Relaxed structures: CuBS2

In CuBS2, every Cu atom was replaced by Li or Ag. Each began in the structure of CuBS2, and the atoms and the lattice relaxed within its symmetry.

CuBS2 (I-42d), relaxed in PBE (VASP):
{"group": "I-42d", "cell": {"a": 5.02, "c": 9.07}, "sites": [["B", "4b", 0, 0, 0.5], ["Cu", "4a", 0, 0, 0], ["S", "8d", 0.1949, 0.25, 0.625]]}
